Relaxed structures: ZrPt6Al

In ZrPt6Al, every Pt atom was replaced by Cu, Ag, Ir or Au. Each began in the structure of ZrPt6Al, and the atoms and the lattice relaxed within its symmetry.

ZrPt6Al (P4/mmm), relaxed in PBEsol:
{"group": "P4/mmm", "cell": {"a": 3.948, "c": 7.834}, "sites": [["Al", "1b", 0, 0, 0.5], ["Pt", "1c", 0.5, 0.5, 0], ["Pt", "1d", 0.5, 0.5, 0.5], ["Pt", "4i", 0, 0.5, 0.2556], ["Zr", "1a", 0, 0, 0]]}

ZrPt6Al (P4/mmm), relaxed in r2SCAN+SOC:
{"group": "P4/mmm", "cell": {"a": 3.97, "c": 7.853}, "sites": [["Al", "1b", 0, 0, 0.5], ["Pt", "1c", 0.5, 0.5, 0], ["Pt", "1d", 0.5, 0.5, 0.5], ["Pt", "4i", 0, 0.5, 0.2567], ["Zr", "1a", 0, 0, 0]]}

ZrPt6Al (P4/mmm), relaxed in HSE06:
{"group": "P4/mmm", "cell": {"a": 3.966, "c": 7.827}, "sites": [["Al", "1b", 0, 0, 0.5], ["Pt", "1c", 0.5, 0.5, 0], ["Pt", "1d", 0.5, 0.5, 0.5], ["Pt", "4i", 0, 0.5, 0.2562], ["Zr", "1a", 0, 0, 0]]}

ZrCu6Al (P4/mmm), relaxed in PBEsol:
{"group": "P4/mmm", "cell": {"a": 3.899, "c": 6.925}, "sites": [["Al", "1b", 0, 0, 0.5], ["Cu", "1c", 0.5, 0.5, 0], ["Cu", "1d", 0.5, 0.5, 0.5], ["Cu", "4i", 0, 0.5, 0.2666], ["Zr", "1a", 0, 0, 0]]}

ZrCu6Al (P4/mmm), relaxed in r2SCAN+SOC:
{"group": "P4/mmm", "cell": {"a": 3.992, "c": 6.702}, "sites": [["Al", "1b", 0, 0, 0.5], ["Cu", "1c", 0.5, 0.5, 0], ["Cu", "1d", 0.5, 0.5, 0.5], ["Cu", "4i", 0, 0.5, 0.2695], ["Zr", "1a", 0, 0, 0]]}

ZrAg6Al (P4/mmm), unstable to distortion according to a learned potential, relaxed in PBEsol:
{"group": "P4/mmm", "cell": {"a": 4.771, "c": 6.074}, "sites": [["Ag", "1c", 0.5, 0.5, 0], ["Ag", "1d", 0.5, 0.5, 0.5], ["Ag", "4i", 0, 0.5, 0.2581], ["Al", "1b", 0, 0, 0.5], ["Zr", "1a", 0, 0, 0]]}

ZrAg6Al (P4/mmm), unstable to distortion according to a learned potential, relaxed in r2SCAN+SOC:
{"group": "P4/mmm", "cell": {"a": 4.842, "c": 6.083}, "sites": [["Ag", "1c", 0.5, 0.5, 0], ["Ag", "1d", 0.5, 0.5, 0.5], ["Ag", "4i", 0, 0.5, 0.2578], ["Al", "1b", 0, 0, 0.5], ["Zr", "1a", 0, 0, 0]]}

ZrAg6Al (P4/mmm), unstable to distortion according to a learned potential, relaxed in HSE06:
{"group": "P4/mmm", "cell": {"a": 4.865, "c": 6.121}, "sites": [["Ag", "1c", 0.5, 0.5, 0], ["Ag", "1d", 0.5, 0.5, 0.5], ["Ag", "4i", 0, 0.5, 0.2568], ["Al", "1b", 0, 0, 0.5], ["Zr", "1a", 0, 0, 0]]}

ZrIr6Al (P4/mmm), relaxed in PBEsol:
{"group": "P4/mmm", "cell": {"a": 3.899, "c": 7.678}, "sites": [["Al", "1b", 0, 0, 0.5], ["Ir", "1c", 0.5, 0.5, 0], ["Ir", "1d", 0.5, 0.5, 0.5], ["Ir", "4i", 0, 0.5, 0.2595], ["Zr", "1a", 0, 0, 0]]}

ZrIr6Al (P4/mmm), relaxed in r2SCAN+SOC:
{"group": "P4/mmm", "cell": {"a": 3.919, "c": 7.703}, "sites": [["Al", "1b", 0, 0, 0.5], ["Ir", "1c", 0.5, 0.5, 0], ["Ir", "1d", 0.5, 0.5, 0.5], ["Ir", "4i", 0, 0.5, 0.2604], ["Zr", "1a", 0, 0, 0]]}

ZrIr6Al (P4/mmm), relaxed in HSE06:
{"group": "P4/mmm", "cell": {"a": 3.901, "c": 7.681}, "sites": [["Al", "1b", 0, 0, 0.5], ["Ir", "1c", 0.5, 0.5, 0], ["Ir", "1d", 0.5, 0.5, 0.5], ["Ir", "4i", 0, 0.5, 0.2597], ["Zr", "1a", 0, 0, 0]]}

ZrAu6Al (P4/mmm), unstable to distortion according to a learned potential, relaxed in PBEsol:
{"group": "P4/mmm", "cell": {"a": 4.231, "c": 7.746}, "sites": [["Al", "1b", 0, 0, 0.5], ["Au", "1c", 0.5, 0.5, 0], ["Au", "1d", 0.5, 0.5, 0.5], ["Au", "4i", 0, 0.5, 0.2558], ["Zr", "1a", 0, 0, 0]]}

ZrAu6Al (P4/mmm), unstable to distortion according to a learned potential, relaxed in r2SCAN+SOC:
{"group": "P4/mmm", "cell": {"a": 4.267, "c": 7.742}, "sites": [["Al", "1b", 0, 0, 0.5], ["Au", "1c", 0.5, 0.5, 0], ["Au", "1d", 0.5, 0.5, 0.5], ["Au", "4i", 0, 0.5, 0.2567], ["Zr", "1a", 0, 0, 0]]}

ZrAu6Al (P4/mmm), unstable to distortion according to a learned potential, relaxed in HSE06:
{"group": "P4/mmm", "cell": {"a": 4.304, "c": 7.674}, "sites": [["Al", "1b", 0, 0, 0.5], ["Au", "1c", 0.5, 0.5, 0], ["Au", "1d", 0.5, 0.5, 0.5], ["Au", "4i", 0, 0.5, 0.2563], ["Zr", "1a", 0, 0, 0]]}

ZrCu6Al (P4/mmm), held on the lattice of ZrPt6Al, relaxed in r2SCAN:
{"group": "P4/mmm", "cell": {"a": 3.972, "c": 7.86}, "sites": [["Al", "1b", 0, 0, 0.5], ["Cu", "1c", 0.5, 0.5, 0], ["Cu", "1d", 0.5, 0.5, 0.5], ["Cu", "4i", 0, 0.5, 0.2647], ["Zr", "1a", 0, 0, 0]]}

ZrCu6Al (P4/mmm), held on the lattice of ZrPt6Al, relaxed in PBEsol:
{"group": "P4/mmm", "cell": {"a": 3.948, "c": 7.834}, "sites": [["Al", "1b", 0, 0, 0.5], ["Cu", "1c", 0.5, 0.5, 0], ["Cu", "1d", 0.5, 0.5, 0.5], ["Cu", "4i", 0, 0.5, 0.2626], ["Zr", "1a", 0, 0, 0]]}

ZrCu6Al (P4/mmm), held on the lattice of ZrPt6Al, relaxed in r2SCAN+SOC:
{"group": "P4/mmm", "cell": {"a": 3.97, "c": 7.853}, "sites": [["Al", "1b", 0, 0, 0.5], ["Cu", "1c", 0.5, 0.5, 0], ["Cu", "1d", 0.5, 0.5, 0.5], ["Cu", "4i", 0, 0.5, 0.2646], ["Zr", "1a", 0, 0, 0]]}

ZrCu6Al (P4/mmm), held on the lattice of ZrPt6Al, relaxed in HSE06:
{"group": "P4/mmm", "cell": {"a": 3.966, "c": 7.827}, "sites": [["Al", "1b", 0, 0, 0.5], ["Cu", "1c", 0.5, 0.5, 0], ["Cu", "1d", 0.5, 0.5, 0.5], ["Cu", "4i", 0, 0.5, 0.2636], ["Zr", "1a", 0, 0, 0]]}
